Relaxed structures: Fe2PtNi

In Fe2PtNi, every Ni atom was replaced by Co or Pd. Each began in the structure of Fe2PtNi, and the atoms and the lattice relaxed within its symmetry.

Fe2PtNi (Cmmm), spin-polarized, relaxed in PBEsol (VASP):
{"group": "Cmmm", "cell": {"a": 5.123, "b": 7.303, "c": 2.611}, "sites": [["Fe", "4e", 0.25, 0.25, 0], ["Ni", "2c", 0, 0.5, 0.5], ["Pt", "2d", 0, 0, 0.5]]}

Fe2PtPd (Cmmm), held on the lattice of Fe2PtNi, spin-polarized, relaxed in PBEsol (VASP):
{"group": "Cmmm", "cell": {"a": 5.123, "b": 7.303, "c": 2.611}, "sites": [["Fe", "4e", 0.25, 0.25, 0], ["Pd", "2c", 0, 0.5, 0.5], ["Pt", "2d", 0, 0, 0.5]]}
